Relaxed structures: TiNb2N3

A uniaxial stress strained TiNb2N3 along [110]. Positive strain is tensile. Indices refer to the conventional cell of the ordered crystal (I4/mmm). On the cubic axes of the simpler crystal in which Ti and Nb aren't told apart, [110] is of the type <100>. The atoms and the rest of the lattice relaxed, so that the only stress is the imposed one.

TiNb2N3 (I4/mmm), unstable to distortion according to a learned potential, relaxed in PBE (VASP):
{"group": "I4/mmm", "cell": {"a": 3.091, "c": 13.09}, "sites": [["N", "2a", 0, 0, 0], ["N", "4e", 0, 0, 0.3387], ["Nb", "4e", 0, 0, 0.1682], ["Ti", "2b", 0, 0, 0.5]]}

TiNb2N3 (I4/mmm), -2% uniaxial strain along [110], relaxed in PBE (VASP):
{"group": "Fmmm", "cell": {"a": 4.283, "b": 4.382, "c": 13.143}, "sites": [["N", "4a", 0, 0, 0], ["N", "8i", 0, 0, 0.3391], ["Nb", "8i", 0, 0, 0.1689], ["Ti", "4b", 0, 0, 0.5]]}

TiNb2N3 (I4/mmm), -1% uniaxial strain along [110], relaxed in PBE (VASP):
{"group": "Fmmm", "cell": {"a": 4.327, "b": 4.376, "c": 13.115}, "sites": [["N", "4a", 0, 0, 0], ["N", "8i", 0, 0, 0.3389], ["Nb", "8i", 0, 0, 0.1686], ["Ti", "4b", 0, 0, 0.5]]}

TiNb2N3 (I4/mmm), +1% uniaxial strain along [110], relaxed in PBE (VASP):
{"group": "Fmmm", "cell": {"a": 4.366, "b": 4.414, "c": 13.067}, "sites": [["N", "4a", 0, 0, 0], ["N", "8i", 0, 0, 0.3386], ["Nb", "8i", 0, 0, 0.168], ["Ti", "4b", 0, 0, 0.5]]}

TiNb2N3 (I4/mmm), +2% uniaxial strain along [110], relaxed in PBE (VASP):
{"group": "Fmmm", "cell": {"a": 4.359, "b": 4.458, "c": 13.043}, "sites": [["N", "4a", 0, 0, 0], ["N", "8i", 0, 0, 0.3385], ["Nb", "8i", 0, 0, 0.1678], ["Ti", "4b", 0, 0, 0.5]]}

TiNb2N3 (I4/mmm), +2% uniaxial strain along [110], other dimensions held, relaxed in PBE (VASP):
{"group": "Fmmm", "cell": {"a": 4.371, "b": 4.458, "c": 13.09}, "sites": [["N", "4a", 0, 0, 0], ["N", "8i", 0, 0, 0.3385], ["Nb", "8i", 0, 0, 0.1679], ["Ti", "4b", 0, 0, 0.5]]}
